Crystal record: Na4Zn2SnGeO8 (P-1)

Na4Zn2SnGeO8 was modelled from Na2ZnGeO4 (C2/m; itself made from LiCoO2 by substitution) by replacing 50% of the Ge by Sn in an ordered pattern.

How was it computed?
PBE: plane-wave DFT (VASP), gave the structure
PBE0@PBE: hybrid DFT (GPAW), at the PBE geometry
MACE-MPA-0+D3(BJ): machine-learned potential, relaxed for itself

Computing times, on virtual CPUs of a shared server
Method | k-points | One run
PBE (VASP) | 5×5×5 | not given
PBE0@PBE (GPAW) | 3×3×3 | 7.1 min on 6 CPUs
MACE-MPA-0+D3(BJ) | n/a | under 1 s on 1 CPU
One run is the wall time to compute the 16-atom cell from scratch, at fixed geometry with those k-points, plus any analysis of its bands, orbitals and charges, which differs between methods.

Where are the atoms?
{"space_group": "P-1 (No. 2)", "abc_angstrom": [5.706, 6.217, 6.246], "angles": [60.18, 73.62, 74.21], "sites": [["O", "2i", 0.2064, 0.1285, 0.1404], ["O", "2i", 0.1946, 0.617, 0.1691], ["O", "2i", 0.2056, 0.6297, 0.6138], ["O", "2i", 0.2079, 0.1534, 0.6128], ["Na", "2i", 0.4919, 0.2497, 0.7577], ["Na", "2i", 0.5071, 0.2568, 0.2367], ["Zn", "1c", 0, 0.5, 0], ["Zn", "1a", 0, 0, 0], ["Sn", "1b", 0, 0, 0.5], ["Ge", "1g", 0, 0.5, 0.5]]}

What is known of its stability?
At 0 K, MACE-MPA-0+D3(BJ) finds no imaginary vibration at the zone centre. Its PBE energy of mixing from Na2ZnGeO4 and Na2ZnSnO4 in the C2/m structure is +5 meV/atom.

What does the calculation predict?
Property | Method and value
Band gap (eV) | PBE gives 1.65, PBE0@PBE gives 4.09
Formation energy (eV/atom) | PBE gives −1.613, MACE-MPA-0+D3(BJ) gives −1.844
Volume per atom (Å³) | PBE gives 11.38, MACE-MPA-0+D3(BJ) gives 11.08
Bulk modulus (GPa) | MACE-MPA-0+D3(BJ) gives 110

In PBE the gap is nearly direct in this ordered cell; the valence edge is mainly O p.